Relaxed structures: TiNbCN

In TiNbCN, every Nb atom was replaced by Mo, Ru or Hf. Each began in the structure of TiNbCN, and the atoms and the lattice relaxed within its symmetry.

TiNbCN (Pmm2), relaxed in r2SCAN+SOC (our DFT code):
{"group": "Pmm2", "cell": {"a": 2.785, "b": 2.989, "c": 5.172}, "sites": [["C", "1a", 0, 0, 0.8306], ["N", "1b", 0, 0.5, 0.3341], ["Nb", "1c", 0.5, 0, 0.1597], ["Ti", "1d", 0.5, 0.5, 0.6756]]}

TiNbCN (Pmm2), relaxed in TM (VASP):
{"group": "Pmm2", "cell": {"a": 2.791, "b": 2.983, "c": 5.148}, "sites": [["C", "1a", 0, 0, 0.8318], ["N", "1b", 0, 0.5, 0.3338], ["Nb", "1c", 0.5, 0, 0.1609], ["Ti", "1d", 0.5, 0.5, 0.6736]]}

TiMoCN (Pmm2), relaxed in r2SCAN (our DFT code):
{"group": "Pmm2", "cell": {"a": 2.765, "b": 2.918, "c": 5.045}, "sites": [["C", "1a", 0, 0, 0.8407], ["Mo", "1c", 0.5, 0, 0.158], ["N", "1b", 0, 0.5, 0.3315], ["Ti", "1d", 0.5, 0.5, 0.6698]]}

TiMoCN (Pmm2), relaxed in PBEsol (our DFT code):
{"group": "Pmm2", "cell": {"a": 2.754, "b": 2.891, "c": 5.01}, "sites": [["C", "1a", 0, 0, 0.8413], ["Mo", "1c", 0.5, 0, 0.1593], ["N", "1b", 0, 0.5, 0.3316], ["Ti", "1d", 0.5, 0.5, 0.6678]]}

TiMoCN (Pmm2), relaxed in r2SCAN+SOC (our DFT code):
{"group": "Pmm2", "cell": {"a": 2.765, "b": 2.918, "c": 5.045}, "sites": [["C", "1a", 0, 0, 0.8406], ["Mo", "1c", 0.5, 0, 0.1579], ["N", "1b", 0, 0.5, 0.3316], ["Ti", "1d", 0.5, 0.5, 0.6699]]}

TiMoCN (Pmm2), relaxed in TM (VASP):
{"group": "Pmm2", "cell": {"a": 2.774, "b": 2.909, "c": 5.036}, "sites": [["C", "1a", 0, 0, 0.8409], ["Mo", "1c", 0.5, 0, 0.1582], ["N", "1b", 0, 0.5, 0.3319], ["Ti", "1d", 0.5, 0.5, 0.669]]}

TiRuCN (Pmm2), relaxed in PBEsol (our DFT code):
{"group": "Pmm2", "cell": {"a": 2.742, "b": 2.865, "c": 4.893}, "sites": [["C", "1a", 0, 0, 0.8403], ["N", "1b", 0, 0.5, 0.3388], ["Ru", "1c", 0.5, 0, 0.1592], ["Ti", "1d", 0.5, 0.5, 0.6617]]}

TiRuCN (Pmm2), relaxed in r2SCAN+SOC (our DFT code):
{"group": "Pmm2", "cell": {"a": 2.755, "b": 2.896, "c": 4.92}, "sites": [["C", "1a", 0, 0, 0.8399], ["N", "1b", 0, 0.5, 0.339], ["Ru", "1c", 0.5, 0, 0.1592], ["Ti", "1d", 0.5, 0.5, 0.6619]]}

TiRuCN (Pmm2), relaxed in TM (VASP):
{"group": "Pmm2", "cell": {"a": 2.768, "b": 2.885, "c": 4.912}, "sites": [["C", "1a", 0, 0, 0.8399], ["N", "1b", 0, 0.5, 0.339], ["Ru", "1c", 0.5, 0, 0.1584], ["Ti", "1d", 0.5, 0.5, 0.6627]]}

TiHfCN (Pmm2), unstable to distortion according to a learned potential, relaxed in PBEsol (our DFT code):
{"group": "Pmm2", "cell": {"a": 2.775, "b": 3.064, "c": 5.248}, "sites": [["C", "1a", 0, 0, 0.8214], ["Hf", "1c", 0.5, 0, 0.1706], ["N", "1b", 0, 0.5, 0.3397], ["Ti", "1d", 0.5, 0.5, 0.6683]]}

TiHfCN (Pmm2), unstable to distortion according to a learned potential, relaxed in r2SCAN+SOC (our DFT code):
{"group": "Pmm2", "cell": {"a": 2.785, "b": 3.08, "c": 5.297}, "sites": [["C", "1a", 0, 0, 0.8232], ["Hf", "1c", 0.5, 0, 0.1692], ["N", "1b", 0, 0.5, 0.338], ["Ti", "1d", 0.5, 0.5, 0.6695]]}

TiHfCN (Pmm2), unstable to distortion according to a learned potential, relaxed in TM (VASP):
{"group": "Pmm2", "cell": {"a": 2.79, "b": 3.07, "c": 5.269}, "sites": [["C", "1a", 0, 0, 0.8228], ["Hf", "1c", 0.5, 0, 0.1701], ["N", "1b", 0, 0.5, 0.3376], ["Ti", "1d", 0.5, 0.5, 0.6696]]}

TiHfCN (Pmm2), held on the lattice of TiNbCN, relaxed in r2SCAN (our DFT code):
{"group": "Pmm2", "cell": {"a": 2.786, "b": 2.99, "c": 5.171}, "sites": [["C", "1a", 0, 0, 0.8223], ["Hf", "1c", 0.5, 0, 0.1686], ["N", "1b", 0, 0.5, 0.3398], ["Ti", "1d", 0.5, 0.5, 0.6692]]}

TiHfCN (Pmm2), held on the lattice of TiNbCN, relaxed in PBEsol (our DFT code):
{"group": "Pmm2", "cell": {"a": 2.773, "b": 2.968, "c": 5.119}, "sites": [["C", "1a", 0, 0, 0.8202], ["Hf", "1c", 0.5, 0, 0.1698], ["N", "1b", 0, 0.5, 0.3414], ["Ti", "1d", 0.5, 0.5, 0.6685]]}

TiHfCN (Pmm2), held on the lattice of TiNbCN, relaxed in r2SCAN+SOC (our DFT code):
{"group": "Pmm2", "cell": {"a": 2.785, "b": 2.989, "c": 5.172}, "sites": [["C", "1a", 0, 0, 0.8225], ["Hf", "1c", 0.5, 0, 0.1686], ["N", "1b", 0, 0.5, 0.3396], ["Ti", "1d", 0.5, 0.5, 0.6693]]}

TiHfCN (Pmm2), held on the lattice of TiNbCN, relaxed in TM (VASP):
{"group": "Pmm2", "cell": {"a": 2.791, "b": 2.983, "c": 5.148}, "sites": [["C", "1a", 0, 0, 0.8218], ["Hf", "1c", 0.5, 0, 0.1695], ["N", "1b", 0, 0.5, 0.3392], ["Ti", "1d", 0.5, 0.5, 0.6694]]}
